Mg2CdZnTe4 (Cm)

Mg2CdZnTe4 was modelled from Mg2CdZnO4 (Cm; itself made from ZnO by substitution) by replacing O by Te.

Method
The DFT code relaxed the cell in PBE, with the DFT code's soft PAW datasets, plane waves to 420 eV, Gaussian smearing of 0.02 eV. That geometry also served for the hybrid r2SCANh. A copy was also relaxed with the machine-learned potential MACE-MPA-0.

Computing times, on virtual CPUs of a shared Intel Xeon (Granite Rapids) server
Method | k-points | One run
PBE | 7×7×4 | 2.6 min on 2 CPUs
r2SCAN+D4 | 7×7×4 | 4.9 min on 1 CPU
r2SCANh | 4×4×2 | 10 min on 2 CPUs
MACE-MPA-0 | n/a | under 1 s on 1 CPU
One run is the wall time to compute the 8-atom cell from scratch, at fixed geometry with those k-points, plus any analysis of its bands, orbitals and charges, which differs between methods.

Spin-orbit coupling is left out of the properties listed below, though the crystal holds Te.

Structure
The crystal is monoclinic (Cm). Its primitive cell in POSCAR format:
Mg2CdZnTe4
1.0
8.4497 -2.277 0.0609
8.4497 2.277 0.0609
-3.7306 0 6.9683
Te Mg Zn Cd
4 2 1 1
Direct
0.9328 0.9328 0.2653
0.1968 0.1968 0.873
0.4366 0.4366 0.7723
0.688 0.688 0.344
0.2496 0.2496 0.5799
0.499 0.499 0.166
0.7521 0.7521 0.088
0.0057 0.0057 0.6722

Mg has 4 Te at 2.78 to 2.84 Å; Zn has 4 Te at 2.70 to 2.73 Å; Cd has 4 Te at 2.83 to 2.86 Å.

Stability
At 0 K, MACE-MPA-0 finds no imaginary vibration in a supercell of 64 atoms.

Properties
Property | Method and value
Band gap (eV) | PBE gives 1.34, r2SCANh gives 2.37
Formation energy (eV/atom) | PBE gives −0.657, MACE-MPA-0 gives −0.685
Volume per atom (Å³) | PBE gives 33.65, MACE-MPA-0 gives 34.02
Bulk modulus (GPa) | MACE-MPA-0 gives 36
Harmonic-mean electron mass (m_e) | PBE gives 0.130
Harmonic-mean hole mass (m_e) | PBE gives 0.35

In PBE the gap is direct; the valence edge is mainly Te p; the conduction edge is mainly Zn s and Te s.